Orthorhombic Al2AsP from first principles

Al2AsP was built from AlN (F-43m) by replacing N by P, then relaxing it anew from the rocksalt structure, then making a 2 + 2 superlattice of P and As (110) planes.

Method
We optimised the atoms and lattice with plane-wave PBE in VASP, keeping the symmetry. For comparison we relaxed it with the machine-learned potential PET-OMAD-S.

Computing times, on virtual CPUs of a shared server
Method | k-points | One run
PBE (VASP) | 11×8×5 | not given
SCAN (GPAW) | 11×8×5 | 3.2 min on 4 CPUs
PET-OMAD-S | n/a | under 1 s on 1 CPU
One run is the wall time to compute the 8-atom cell from scratch, at fixed geometry with those k-points, plus any analysis of its bands, orbitals and charges, which differs between methods.

The density of states is a broadened average over interpolated bands, and can be 20% or more from the value at the Fermi level itself. The formation energy's elemental references include orthorhombic P.

Structure
The crystal is orthorhombic (Pmmn). Its primitive cell in JSON:
{"lattice_angstrom": [[3.6357, 0.0, 0.0], [0.0, 5.1605, 0.0], [0.0, 0.0, 7.4368]], "species": ["As", "As", "P", "P", "Al", "Al", "Al", "Al"], "fractional": [[0.0, 0.0, 0.0106], [0.5, 0.5, 0.2394], [0.0, 0.0, 0.5117], [0.5, 0.5, 0.7383], [0.0, 0.5, 0.972], [0.0, 0.5, 0.5033], [0.5, 0.0, 0.278], [0.5, 0.0, 0.7467]]}

Stability
At 0 K, PET-OMAD-S finds it unstable, with imaginary vibration at the zone centre (down to 27i cm⁻¹).

Properties
Method | Formation energy (eV/atom) | Volume per atom (Å³) | Density of states within 0.4 eV of E_F (states/eV per atom)
PBE | −0.274 | 17.44 | 0.32
PET-OMAD-S | −0.299 | 16.95 | n/a

It has no band gap in PBE, and the states at the Fermi level are mainly As p and P p.